Monoclinic Sc3Al2N5 from first principles

The starting structure is that of ScN (Fm-3m), with 2/5 of the Sc replaced by Al in one ordered arrangement.

We optimised the atoms and lattice with plane-wave PBE in VASP, keeping the symmetry. For comparison we relaxed it with the machine-learned potential PET-OMAD-S.

Computing times, on virtual CPUs of a shared server
Method | k-points | One run
PBE (VASP) | 11×11×5 | 4.7 min on 4 CPUs
PET-OMAD-S | n/a | under 1 s on 1 CPU
One run is the wall time to compute the 10-atom cell from scratch, at fixed geometry with those k-points, plus any analysis of its bands, orbitals and charges, which differs between methods.

The crystal is monoclinic (C2/m). Its primitive cell in POSCAR format:
Sc3Al2N5
1.0
5.1182 -1.5464 -0.0052
5.1182 1.5464 -0.0052
-3.729 0 6.5702
N Al Sc
5 2 3
Direct
0.5941 0.5941 0.3892
0.8001 0.8001 0.1822
0 0 0
0.1999 0.1999 0.8178
0.4059 0.4059 0.6108
0.3971 0.3971 0.099
0.6029 0.6029 0.901
0.8032 0.8032 0.7103
0 0 0.5
0.1968 0.1968 0.2897

Sc has 6 N at 2.12 to 2.31 Å; Al has 6 N at 2.09 to 2.20 Å.

Property | PBE | PET-OMAD-S
Band gap (eV) | 0.50 | n/a
Formation energy (eV/atom) | −1.538 | −1.721
Volume per atom (Å³) | 10.39 | 10.08
Bulk modulus (GPa) | n/a | 213
Harmonic-mean electron mass (m_e) | 0.327 | n/a
Harmonic-mean hole mass (m_e) | 0.42 | n/a

In PBE the gap is indirect; the valence edge is mainly N p; the conduction edge is mainly Sc d.

At 0 K, PET-OMAD-S finds no imaginary vibration in a supercell of 80 atoms.